Relaxed structures: TiTaC

One point defect at a time was put into TiTaC: C vacancy; Ti-on-Ta antisite. The perfect cell has 27 atoms. Its lattice was held, and the atoms relaxed.

A neutral C vacancy in TiTaC (P3m1), 27-atom cell, relaxed in r2SCAN (VASP):
{"group": "R3m", "cell": {"a": 9.235, "c": 14.747}, "sites": [["C", "3a", 0, 0, 0.3322], ["C", "3a", 0, 0, 0.6656], ["C", "18c", 0.0019, 0.3351, 0.6656], ["Ta", "9b", 0.2209, 0.4419, 0.7543], ["Ta", "9b", 0.2216, 0.4433, 0.0829], ["Ta", "9b", 0.2222, 0.4444, 0.4171], ["Ti", "9b", 0.1016, 0.5508, 0.5794], ["Ti", "9b", 0.1081, 0.5541, 0.2515], ["Ti", "9b", 0.1106, 0.2212, 0.2515]]}

A neutral C vacancy in TiTaC (P3m1), 27-atom cell, relaxed in PBEsol (GPAW):
{"group": "R3m", "cell": {"a": 9.165, "c": 14.653}, "sites": [["C", "3a", 0, 0, 0.3318], ["C", "3a", 0, 0, 0.6652], ["C", "18c", 0.0021, 0.3352, 0.6653], ["Ta", "9b", 0.2213, 0.4426, 0.7543], ["Ta", "9b", 0.2217, 0.4433, 0.0832], ["Ta", "9b", 0.2222, 0.4443, 0.4172], ["Ti", "9b", 0.102, 0.551, 0.5797], ["Ti", "9b", 0.1082, 0.5541, 0.2516], ["Ti", "9b", 0.1107, 0.2215, 0.2518]]}

A neutral Ti-on-Ta antisite in TiTaC (P3m1), 27-atom cell, relaxed in r2SCAN (VASP):
{"group": "R3m", "cell": {"a": 9.235, "c": 14.747}, "sites": [["C", "9b", 0.1109, 0.5555, 0.5542], ["C", "9b", 0.1111, 0.5555, 0.8878], ["C", "9b", 0.1111, 0.5556, 0.2211], ["Ta", "3a", 0, 0, 0.3059], ["Ta", "3a", 0, 0, 0.9724], ["Ta", "18c", 0.0005, 0.3326, 0.6398], ["Ti", "3a", 0, 0, 0.6348], ["Ti", "9b", 0.2208, 0.4415, 0.4732], ["Ti", "9b", 0.2222, 0.4444, 0.1401], ["Ti", "9b", 0.2222, 0.4444, 0.8063]]}

A neutral Ti-on-Ta antisite in TiTaC (P3m1), 27-atom cell, relaxed in PBEsol (GPAW):
{"group": "R3m", "cell": {"a": 9.165, "c": 14.653}, "sites": [["C", "9b", 0.1109, 0.5554, 0.5539], ["C", "9b", 0.1109, 0.2219, 0.5541], ["C", "9b", 0.111, 0.5555, 0.8873], ["Ta", "3a", 0, 0, 0.3061], ["Ta", "3a", 0, 0, 0.973], ["Ta", "18c", 0.0006, 0.3326, 0.6399], ["Ti", "3a", 0, 0, 0.635], ["Ti", "9b", 0.2211, 0.4422, 0.4733], ["Ti", "9b", 0.2222, 0.1111, 0.1399], ["Ti", "9b", 0.2222, 0.4444, 0.1404]]}
